Relaxed structures: SrAu3

Films of SrAu3 were cut with (10-10) or (11-20) faces. Each has the bulk's composition, and bare surfaces. The in-plane lattice was held at the bulk's, and all atoms relaxed.

The (10-10) surface of SrAu3 (R-3m), 12.1 Å film, relaxed in r2SCAN:
36
Lattice="15.1354 0 0 0 4.6971 0 0 0 23.7672" pbc="T T F"
Au 8.234 2.349 6.608
Sr 4.973 2.349 6.717
Au 14.074 2.349 6.676
Au 1.659 2.349 6.785
Au 2.813 0 7.721
Au 6.84 0 7.659
Au 13.214 0 7.706
Sr 10.041 0 7.872
Au 12.047 2.349 8.958
Au 3.183 2.349 9.237
Au 7.305 2.349 9.212
Sr 0.018 2.349 9.468
Au 12.412 0 10.443
Au 1.827 0 10.527
Sr 5.057 0 10.513
Au 8.233 0 10.538
Au 13.156 2.349 11.839
Au 2.523 2.349 11.884
Au 7.024 2.349 11.928
Sr 10.09 2.349 11.884
Au 3.218 0 13.24
Au 11.947 0 13.229
Au 7.769 0 13.324
Sr 15.123 0 13.254
Sr 5.027 2.349 14.299
Au 1.862 2.349 14.53
Au 12.876 2.349 14.555
Au 8.134 2.349 14.809
Sr 10.139 0 15.895
Au 2.232 0 16.046
Au 6.967 0 16.062
Au 13.34 0 16.108
Sr 0.072 2.349 17.05
Au 3.387 2.349 16.982
Au 6.106 2.349 17.091
Au 11.946 2.349 17.159

The (10-10) surface of SrAu3 (R-3m), 12.1 Å film, relaxed in PBEsol:
36
Lattice="14.9247 0 0 0 4.6623 0 0 0 23.7672" pbc="T T F"
Au 8.091 2.331 6.655
Au 13.872 2.331 6.733
Au 1.641 2.331 6.832
Sr 4.918 2.331 6.757
Au 6.796 0 7.717
Au 2.772 0 7.769
Au 13.057 0 7.77
Sr 9.927 0 7.917
Au 11.922 2.331 8.979
Au 3.147 2.331 9.248
Au 7.223 2.331 9.244
Sr 0.041 2.331 9.496
Au 1.887 0 10.53
Sr 5.003 0 10.527
Au 12.227 0 10.46
Au 8.094 0 10.551
Au 12.949 2.331 11.827
Au 2.487 2.331 11.884
Au 6.95 2.331 11.94
Sr 9.95 2.331 11.884
Au 3.088 0 13.237
Au 11.805 0 13.216
Sr 14.897 0 13.24
Au 7.673 0 13.308
Sr 4.934 2.331 14.271
Au 1.828 2.331 14.52
Au 12.677 2.331 14.523
Au 7.978 2.331 14.788
Sr 9.973 0 15.85
Au 2.203 0 15.998
Au 6.843 0 15.997
Au 13.103 0 16.05
Au 3.334 2.331 16.935
Sr 0.057 2.331 17.011
Au 6.027 2.331 17.035
Au 11.809 2.331 17.112

The (11-20) surface of SrAu3 (R-3m), 11.7 Å film, relaxed in r2SCAN:
20
Lattice="7.4074 -0.0243 0 -1.4323 5.5458 0 0 0 22.3247" pbc="T T F"
Au 5.087 0.506 6.456
Au -0.716 2.773 6.502
Au 0.888 5.015 6.456
Sr 2.988 2.761 6.578
Sr 0 0 8.722
Au 3.704 -0.012 8.831
Au 5.184 2.379 8.843
Au 0.792 3.143 8.843
Au 5.155 0.456 11.162
Au -0.716 2.773 11.162
Sr 2.988 2.761 11.162
Au 0.82 5.065 11.162
Au 3.704 -0.012 13.494
Au 5.184 2.379 13.481
Au 0.792 3.143 13.481
Sr 0 0 13.603
Sr 2.988 2.761 15.747
Au -0.716 2.773 15.823
Au 5.087 0.506 15.869
Au 0.888 5.015 15.869

The (11-20) surface of SrAu3 (R-3m), 11.7 Å film, relaxed in PBEsol:
20
Lattice="7.3303 0 0 -1.3994 5.4806 0 0 0 22.3247" pbc="T T F"
Au 5.03 0.519 6.5
Au -0.7 2.74 6.538
Au 0.901 4.961 6.5
Sr 2.965 2.74 6.613
Sr 0 0 8.738
Au 3.665 0 8.846
Au 5.169 2.336 8.859
Au 0.762 3.145 8.859
Au 5.081 0.481 11.162
Au -0.7 2.74 11.162
Sr 2.965 2.74 11.162
Au 0.85 4.999 11.162
Au 3.665 0 13.478
Au 5.169 2.336 13.466
Au 0.762 3.145 13.466
Sr 0 0 13.587
Sr 2.965 2.74 15.711
Au 5.03 0.519 15.825
Au -0.7 2.74 15.787
Au 0.901 4.961 15.825
